Relaxed structures from a DFT study of Se on Te's site in MoTe2 (P63/mmc)

They can include metastable forms and reference structures, such as a clean host or a free molecule. Learned potentials proposed many of the starting structures, and made any amorphous part.

A periodic cell (Mo18SeTe35), relaxed in r2SCAN+rVV10:
54
Lattice="10.6266 0 0 5.3133 9.2029 0 0 0 14.1809" pbc="T T T"
Te 1.778 1.019 1.75
Te 10.63 4.092 1.749
Te 5.317 1.021 1.753
Te 8.856 1.019 1.75
Te 3.545 4.089 1.753
Te 7.087 4.089 1.753
Te 5.316 7.157 1.753
Te 8.859 7.156 1.753
Te 12.401 7.157 1.753
Mo 3.54 2.038 3.546
Mo 7.084 2.038 3.546
Mo 10.625 2.039 3.536
Mo 5.311 5.106 3.546
Mo 8.855 5.106 3.546
Mo 12.395 5.106 3.546
Mo 7.082 8.175 3.545
Mo 10.624 8.174 3.545
Mo 14.167 8.175 3.547
Te 1.771 1.024 5.336
Te 5.317 1.02 5.338
Te 8.865 1.024 5.337
Te 3.545 4.088 5.338
Te 7.089 4.088 5.339
Te 10.631 4.083 5.337
Te 5.317 7.157 5.339
Te 8.858 7.156 5.339
Te 12.401 7.156 5.339
Te 3.518 2.04 8.833
Te 7.105 2.038 8.833
Te 5.312 5.109 8.827
Te 8.871 5.087 8.831
Te 12.383 5.089 8.835
Te 7.072 8.202 8.834
Te 10.626 8.178 8.815
Te 14.178 8.197 8.833
Se 10.622 2.039 9.057
Mo 5.316 1.018 10.615
Mo 8.899 1.044 10.632
Mo 1.731 1.052 10.633
Mo 10.63 4.038 10.633
Mo 3.547 4.09 10.622
Mo 7.091 4.091 10.621
Mo 5.318 7.16 10.622
Mo 8.865 7.16 10.611
Mo 12.397 7.161 10.614
Te 3.538 2.037 12.409
Te 7.085 2.037 12.408
Te 5.314 5.108 12.416
Te 8.86 5.107 12.408
Te 12.392 5.106 12.407
Te 7.087 8.181 12.405
Te 10.625 8.176 12.409
Te 14.166 8.179 12.409
Te 10.622 2.038 12.484

A periodic cell (Mo38SeTe75), relaxed in r2SCAN+rVV10:
114
Lattice="-12.3977 -9.2029 0 -14.1688 6.1353 0 -7.0844 0 -14.1809" pbc="T T T"
Te -17.709 -8.181 -12.435
Te -26.566 -5.112 -12.431
Te -23.023 -5.113 -12.431
Te -19.482 -5.111 -12.435
Te -15.94 -5.114 -12.431
Te -28.337 -2.045 -12.432
Te -24.795 -2.045 -12.432
Te -21.253 -2.045 -12.432
Te -17.71 -2.047 -12.433
Te -14.168 -2.046 -12.432
Te -10.625 -2.044 -12.432
Te -26.566 1.024 -12.432
Te -23.024 1.023 -12.433
Te -19.482 1.024 -12.432
Te -15.94 1.022 -12.43
Te -12.394 1.022 -12.428
Te -8.856 1.023 -12.435
Te -21.254 4.091 -12.431
Te -17.71 4.089 -12.432
Mo -19.482 -7.158 -10.643
Mo -15.942 -7.159 -10.636
Mo -28.338 -4.09 -10.636
Mo -24.795 -4.091 -10.635
Mo -21.251 -4.091 -10.635
Mo -17.713 -4.092 -10.635
Mo -14.169 -4.091 -10.636
Mo -26.567 -1.022 -10.636
Mo -23.025 -1.022 -10.636
Mo -19.482 -1.023 -10.637
Mo -15.94 -1.024 -10.635
Mo -12.397 -1.025 -10.635
Mo -8.855 -1.019 -10.635
Mo -24.794 2.046 -10.635
Mo -21.253 2.045 -10.635
Mo -17.712 2.045 -10.635
Mo -14.168 2.044 -10.635
Mo -10.623 2.045 -10.633
Mo -19.482 5.115 -10.636
Te -17.717 -8.176 -8.839
Te -23.023 -5.112 -8.838
Te -19.482 -5.12 -8.839
Te -15.941 -5.114 -8.84
Te -12.397 -5.112 -8.84
Te -28.339 -2.045 -8.839
Te -24.796 -2.045 -8.84
Te -21.253 -2.045 -8.84
Te -17.713 -2.047 -8.84
Te -14.169 -2.047 -8.839
Te -10.625 -2.044 -8.839
Te -23.024 1.023 -8.839
Te -19.482 1.021 -8.84
Te -15.94 1.022 -8.84
Te -12.395 1.021 -8.839
Te -8.848 1.026 -8.838
Te -21.252 4.093 -8.84
Te -17.712 4.091 -8.84
Te -14.168 4.09 -8.84
Te -12.406 -7.158 -5.351
Te -24.791 -4.094 -5.353
Te -14.177 -4.093 -5.352
Te -10.625 -4.085 -5.352
Te -23.023 -1.029 -5.352
Te -19.485 -1.025 -5.356
Te -15.944 -1.026 -5.354
Te -12.395 -1.023 -5.355
Te -14.163 2.045 -5.353
Te -21.255 2.053 -5.353
Te -17.715 2.051 -5.354
Te -15.946 5.115 -5.354
Te -15.976 -7.159 -5.343
Te -21.237 -4.118 -5.344
Te -17.733 -4.116 -5.344
Te -8.842 -0.993 -5.342
Te -5.329 -0.993 -5.343
Te -10.594 2.041 -5.344
Se -19.484 -7.158 -5.127
Mo -14.181 -8.18 -3.558
Mo -23.022 -5.116 -3.551
Mo -15.946 -5.113 -3.551
Mo -12.4 -5.109 -3.558
Mo -8.853 -5.113 -3.559
Mo -21.249 -2.053 -3.559
Mo -17.719 -2.051 -3.559
Mo -24.799 -2.048 -3.558
Mo -14.17 -2.046 -3.558
Mo -10.623 -2.037 -3.557
Mo -7.085 -2.041 -3.551
Mo -19.484 1.023 -3.559
Mo -15.941 1.023 -3.56
Mo -12.389 1.02 -3.559
Mo -17.716 4.099 -3.558
Mo -14.17 4.092 -3.558
Mo -19.484 -5.167 -3.539
Mo -8.809 1.05 -3.538
Mo -5.362 1.051 -3.539
Te -15.95 -7.158 -1.758
Te -12.404 -7.157 -1.764
Te -24.798 -4.092 -1.759
Te -21.25 -4.096 -1.759
Te -17.719 -4.093 -1.759
Te -14.17 -4.089 -1.759
Te -10.625 -4.089 -1.764
Te -7.085 -4.092 -1.759
Te -23.025 -1.026 -1.766
Te -19.485 -1.023 -1.763
Te -15.945 -1.024 -1.765
Te -12.398 -1.023 -1.762
Te -8.855 -1.015 -1.758
Te -5.317 -1.015 -1.758
Te -17.713 2.049 -1.765
Te -14.167 2.044 -1.766
Te -10.621 2.042 -1.759
Te -15.944 5.114 -1.762
Te -7.085 2.045 -1.68

A periodic cell (Mo18SeTe35), relaxed in HSE06:
54
Lattice="10.6266 0 0 5.3133 9.2029 0 0 0 14.1809" pbc="T T T"
Te 1.777 1.019 1.772
Te 5.316 1.021 1.775
Te 8.855 1.019 1.772
Te 3.544 4.088 1.775
Te 7.087 4.088 1.775
Te 10.629 4.091 1.771
Te 5.315 7.156 1.775
Te 8.858 7.155 1.775
Te 12.401 7.156 1.775
Mo 3.541 2.039 3.546
Mo 7.084 2.038 3.546
Mo 10.626 2.039 3.536
Mo 5.312 5.107 3.546
Mo 8.855 5.106 3.545
Mo 12.395 5.107 3.546
Mo 7.083 8.175 3.546
Mo 10.625 8.174 3.545
Mo 14.167 8.176 3.547
Te 1.77 1.023 5.315
Te 5.316 1.02 5.317
Te 8.864 1.023 5.315
Te 3.544 4.087 5.317
Te 7.088 4.087 5.317
Te 10.63 4.082 5.315
Te 5.316 7.157 5.317
Te 8.858 7.155 5.317
Te 12.4 7.156 5.317
Te 5.313 5.109 8.849
Te 10.627 8.178 8.837
Te 3.519 2.041 8.855
Te 7.106 2.039 8.855
Te 8.872 5.087 8.853
Te 12.384 5.09 8.856
Te 7.073 8.203 8.855
Te 14.179 8.197 8.854
Se 10.623 2.04 9.079
Mo 5.315 1.018 10.615
Mo 8.898 1.044 10.632
Mo 1.73 1.051 10.633
Mo 10.629 4.037 10.633
Mo 3.547 4.09 10.622
Mo 7.091 4.09 10.621
Mo 5.317 7.159 10.622
Mo 8.864 7.16 10.611
Mo 12.397 7.16 10.614
Te 3.538 2.038 12.387
Te 7.086 2.037 12.386
Te 5.314 5.109 12.394
Te 8.861 5.108 12.386
Te 12.392 5.107 12.385
Te 7.087 8.181 12.383
Te 10.626 8.176 12.387
Te 14.167 8.179 12.387
Te 10.623 2.039 12.462

A periodic cell (Mo18SeTe35), relaxed in DD-RSH-CAM:
54
Lattice="10.6266 0 0 5.3133 9.2029 0 0 0 14.1809" pbc="T T T"
Te 1.778 1.019 1.768
Te 5.316 1.021 1.771
Te 8.856 1.019 1.768
Te 3.545 4.089 1.771
Te 7.087 4.088 1.771
Te 10.63 4.091 1.767
Te 5.316 7.157 1.771
Te 8.858 7.156 1.771
Te 12.401 7.156 1.771
Mo 3.541 2.039 3.546
Mo 7.084 2.038 3.546
Mo 10.626 2.039 3.536
Mo 5.312 5.107 3.546
Mo 8.855 5.106 3.545
Mo 12.395 5.107 3.546
Mo 7.083 8.175 3.546
Mo 10.625 8.174 3.545
Mo 14.167 8.175 3.547
Te 1.77 1.023 5.319
Te 5.316 1.02 5.321
Te 8.864 1.023 5.319
Te 3.544 4.088 5.321
Te 7.089 4.087 5.321
Te 10.63 4.083 5.319
Te 5.317 7.157 5.321
Te 8.858 7.155 5.321
Te 12.4 7.156 5.321
Te 5.313 5.109 8.845
Te 8.871 5.087 8.849
Te 10.627 8.178 8.833
Te 3.519 2.04 8.851
Te 7.105 2.039 8.851
Te 12.383 5.09 8.852
Te 7.073 8.202 8.851
Te 14.178 8.197 8.85
Se 10.623 2.04 9.075
Mo 5.315 1.018 10.615
Mo 8.898 1.044 10.632
Mo 1.73 1.051 10.633
Mo 10.629 4.037 10.633
Mo 3.547 4.09 10.622
Mo 7.091 4.09 10.621
Mo 5.317 7.159 10.622
Mo 8.864 7.16 10.611
Mo 12.397 7.161 10.614
Te 3.538 2.038 12.391
Te 7.085 2.037 12.39
Te 5.314 5.109 12.398
Te 8.861 5.108 12.39
Te 12.392 5.107 12.389
Te 7.087 8.181 12.387
Te 10.626 8.176 12.391
Te 14.167 8.179 12.391
Te 10.623 2.039 12.466
